Relaxed structures: V2O5

Biaxial strain was applied to V2O5 in the (100) plane. Positive strain is tensile. The atoms and the rest of the lattice relaxed, so that the only stress is the imposed one.

V2O5 (Pmmn), relaxed in PBE (SIESTA):
{"group": "Pmmn", "origin": 2, "cell": {"a": 3.552, "b": 11.649, "c": 4.503}, "sites": [["O", "2a", 0.25, 0.25, 0.9996], ["O", "4e", 0.25, 0.1066, 0.4639], ["O", "4e", 0.25, 0.569, 0.9988], ["V", "4e", 0.25, 0.1027, 0.1109]]}

V2O5 (Pmmn), -1.5% biaxial strain in the (100) plane, relaxed in r2SCAN (VASP):
{"group": "Pmmn", "origin": 2, "cell": {"a": 3.583, "b": 11.414, "c": 4.209}, "sites": [["O", "2a", 0.25, 0.25, 0.0043], ["O", "4e", 0.25, 0.1025, 0.4903], ["O", "4e", 0.25, 0.5692, 0.9913], ["V", "4e", 0.25, 0.1004, 0.1126]]}

V2O5 (Pmmn), -1.5% biaxial strain in the (100) plane, relaxed in LDA (Quantum ESPRESSO) (doubtful: it relaxed to a cell whose proportions differ from the given one's by over 8%):
{"group": "Pmmn", "origin": 2, "cell": {"a": 3.564, "b": 11.453, "c": 3.905}, "sites": [["O", "2a", 0.25, 0.25, 0.0086], ["O", "4e", 0.25, 0.1001, 0.5111], ["O", "4e", 0.25, 0.5693, 0.9935], ["V", "4e", 0.25, 0.1005, 0.1032]]}

V2O5 (Pmmn), -1.5% biaxial strain in the (100) plane, relaxed in PBE (SIESTA):
{"group": "Pmmn", "origin": 2, "cell": {"a": 3.585, "b": 11.476, "c": 4.435}, "sites": [["O", "2a", 0.25, 0.25, 0.999], ["O", "4e", 0.25, 0.1056, 0.4731], ["O", "4e", 0.25, 0.5694, 0.993], ["V", "4e", 0.25, 0.1014, 0.1147]]}

V2O5 (Pmmn), +1.5% biaxial strain in the (100) plane, relaxed in r2SCAN (VASP):
{"group": "Pmmn", "origin": 2, "cell": {"a": 3.515, "b": 11.762, "c": 4.337}, "sites": [["O", "2a", 0.25, 0.25, 0.0089], ["O", "4e", 0.25, 0.104, 0.4747], ["O", "4e", 0.25, 0.5681, 0.0003], ["V", "4e", 0.25, 0.103, 0.1082]]}

V2O5 (Pmmn), +1.5% biaxial strain in the (100) plane, relaxed in LDA (Quantum ESPRESSO) (doubtful: it relaxed to a cell whose proportions differ from the given one's by over 8%):
{"group": "Pmmn", "origin": 2, "cell": {"a": 3.491, "b": 11.801, "c": 4.024}, "sites": [["O", "2a", 0.25, 0.25, 0.0126], ["O", "4e", 0.25, 0.1024, 0.4975], ["O", "4e", 0.25, 0.5672, 0.0005], ["V", "4e", 0.25, 0.1033, 0.1023]]}

V2O5 (Pmmn), +1.5% biaxial strain in the (100) plane, relaxed in PBE (SIESTA):
{"group": "Pmmn", "origin": 2, "cell": {"a": 3.518, "b": 11.826, "c": 4.57}, "sites": [["O", "2a", 0.25, 0.25, 0.9997], ["O", "4e", 0.25, 0.1074, 0.4539], ["O", "4e", 0.25, 0.5689, 0.0057], ["V", "4e", 0.25, 0.1041, 0.1061]]}

V2O5 (Pmmn), +3% biaxial strain in the (100) plane, relaxed in r2SCAN (VASP):
{"group": "Pmmn", "origin": 2, "cell": {"a": 3.481, "b": 11.935, "c": 4.402}, "sites": [["O", "2a", 0.25, 0.25, 0.0082], ["O", "4e", 0.25, 0.105, 0.4648], ["O", "4e", 0.25, 0.5681, 0.0067], ["V", "4e", 0.25, 0.1044, 0.1037]]}

V2O5 (Pmmn), +3% biaxial strain in the (100) plane, relaxed in LDA (Quantum ESPRESSO) (doubtful: it relaxed to a cell whose proportions differ from the given one's by over 8%):
{"group": "Pmmn", "origin": 2, "cell": {"a": 3.456, "b": 11.976, "c": 4.083}, "sites": [["O", "2a", 0.25, 0.25, 0.0128], ["O", "4e", 0.25, 0.1035, 0.4891], ["O", "4e", 0.25, 0.567, 0.006], ["V", "4e", 0.25, 0.1047, 0.0999]]}

V2O5 (Pmmn), +3% biaxial strain in the (100) plane, relaxed in PBE (SIESTA):
{"group": "Pmmn", "origin": 2, "cell": {"a": 3.483, "b": 12.001, "c": 4.638}, "sites": [["O", "2a", 0.25, 0.25, 0.9968], ["O", "4e", 0.25, 0.1088, 0.4424], ["O", "4e", 0.25, 0.5692, 0.014], ["V", "4e", 0.25, 0.1057, 0.0997]]}

V2O5 (Pmmn), +3% biaxial strain in the (100) plane, other dimensions held, relaxed in r2SCAN (VASP):
{"group": "Pmmn", "origin": 2, "cell": {"a": 3.549, "b": 11.935, "c": 4.402}, "sites": [["O", "2a", 0.25, 0.25, 0.0075], ["O", "4e", 0.25, 0.1043, 0.4627], ["O", "4e", 0.25, 0.5676, 0.0006], ["V", "4e", 0.25, 0.1035, 0.1018]]}

V2O5 (Pmmn), +3% biaxial strain in the (100) plane, other dimensions held, relaxed in LDA (Quantum ESPRESSO) (doubtful: it relaxed to a cell whose proportions differ from the given one's by over 8%):
{"group": "Pmmn", "origin": 2, "cell": {"a": 3.526, "b": 11.976, "c": 4.083}, "sites": [["O", "2a", 0.25, 0.25, 0.0121], ["O", "4e", 0.25, 0.1028, 0.4867], ["O", "4e", 0.25, 0.5667, 0.0003], ["V", "4e", 0.25, 0.1038, 0.0976]]}

V2O5 (Pmmn), +3% biaxial strain in the (100) plane, other dimensions held, relaxed in PBE (SIESTA):
{"group": "Pmmn", "origin": 2, "cell": {"a": 3.551, "b": 12.001, "c": 4.638}, "sites": [["O", "2a", 0.25, 0.25, 0.998], ["O", "4e", 0.25, 0.1079, 0.4418], ["O", "4e", 0.25, 0.5685, 0.0061], ["V", "4e", 0.25, 0.1048, 0.0992]]}
